Relaxed structures: Rh2CuSn

In Rh2CuSn, every Rh atom was replaced by Ag or Hg. Each began in the structure of Rh2CuSn, and the atoms and the lattice relaxed within its symmetry.

Rh2CuSn (Fm-3m), relaxed in rev-vdW-DF2 (CP2K):
{"group": "Fm-3m", "cell": {"a": 6.241}, "sites": [["Cu", "4a", 0, 0, 0], ["Rh", "8c", 0.25, 0.25, 0.25], ["Sn", "4b", 0, 0, 0.5]]}

Ag2CuSn (Fm-3m), unstable to distortion according to a learned potential, relaxed in PBE (VASP):
{"group": "Fm-3m", "cell": {"a": 6.617}, "sites": [["Ag", "8c", 0.25, 0.25, 0.25], ["Cu", "4a", 0, 0, 0], ["Sn", "4b", 0, 0, 0.5]]}

Ag2CuSn (Fm-3m), unstable to distortion according to a learned potential, relaxed in PBEsol (Quantum ESPRESSO):
{"group": "Fm-3m", "cell": {"a": 6.456}, "sites": [["Ag", "8c", 0.25, 0.25, 0.25], ["Cu", "4a", 0, 0, 0], ["Sn", "4b", 0, 0, 0.5]]}

Ag2CuSn (Fm-3m), unstable to distortion according to a learned potential, relaxed in rev-vdW-DF2 (CP2K):
{"group": "Fm-3m", "cell": {"a": 6.632}, "sites": [["Ag", "8c", 0.25, 0.25, 0.25], ["Cu", "4a", 0, 0, 0], ["Sn", "4b", 0, 0, 0.5]]}

Hg2CuSn (Fm-3m), unstable to distortion according to a learned potential, relaxed in PBEsol (Quantum ESPRESSO):
{"group": "Fm-3m", "cell": {"a": 6.916}, "sites": [["Cu", "4a", 0, 0, 0], ["Hg", "8c", 0.25, 0.25, 0.25], ["Sn", "4b", 0, 0, 0.5]]}

Hg2CuSn (Fm-3m), unstable to distortion according to a learned potential, relaxed in rev-vdW-DF2 (CP2K):
{"group": "Fm-3m", "cell": {"a": 7.114}, "sites": [["Cu", "4a", 0, 0, 0], ["Hg", "8c", 0.25, 0.25, 0.25], ["Sn", "4b", 0, 0, 0.5]]}

Hg2CuSn (Fm-3m), held on the lattice of Rh2CuSn, relaxed in PBE (VASP):
{"group": "Fm-3m", "cell": {"a": 6.218}, "sites": [["Cu", "4a", 0, 0, 0], ["Hg", "8c", 0.25, 0.25, 0.25], ["Sn", "4b", 0, 0, 0.5]]}

Hg2CuSn (Fm-3m), held on the lattice of Rh2CuSn, relaxed in PBEsol (Quantum ESPRESSO):
{"group": "Fm-3m", "cell": {"a": 6.127}, "sites": [["Cu", "4a", 0, 0, 0], ["Hg", "8c", 0.25, 0.25, 0.25], ["Sn", "4b", 0, 0, 0.5]]}

Hg2CuSn (Fm-3m), held on the lattice of Rh2CuSn, relaxed in rev-vdW-DF2 (CP2K):
{"group": "Fm-3m", "cell": {"a": 6.241}, "sites": [["Cu", "4a", 0, 0, 0], ["Hg", "8c", 0.25, 0.25, 0.25], ["Sn", "4b", 0, 0, 0.5]]}
